Relaxed structures: In3CuSn

In In3CuSn, every Cu atom was replaced by Ni or Au. Each began in the structure of In3CuSn, and the atoms and the lattice relaxed within its symmetry.

In3AuSn (Cm), held on the lattice of In3CuSn, relaxed in PBE (VASP):
{"group": "Cm", "cell": {"a": 5.912, "b": 3.443, "c": 12.045, "beta": 99.19}, "sites": [["Au", "2a", 0.0987, 0.5, 0.798], ["In", "2a", 0.2085, 0, 0.6252], ["In", "2a", 0.3044, 0.5, 0.412], ["In", "2a", 0.4895, 0.5, 0.9721], ["Sn", "2a", 0.3988, 0, 0.1927]]}
